Relaxed structures: Li6O2ClBr

In Li6O2ClBr, every Li atom was replaced by Na, Cu or Ag. Each began in the structure of Li6O2ClBr, and the atoms and the lattice relaxed within its symmetry.

Na6O2ClBr (P4/mmm), relaxed in PBE (VASP):
{"group": "P4/mmm", "cell": {"a": 4.575, "c": 9.15}, "sites": [["Br", "1c", 0.5, 0.5, 0], ["Cl", "1d", 0.5, 0.5, 0.5], ["Na", "1a", 0, 0, 0], ["Na", "1b", 0, 0, 0.5], ["Na", "4i", 0, 0.5, 0.2543], ["O", "2g", 0, 0, 0.2519]]}
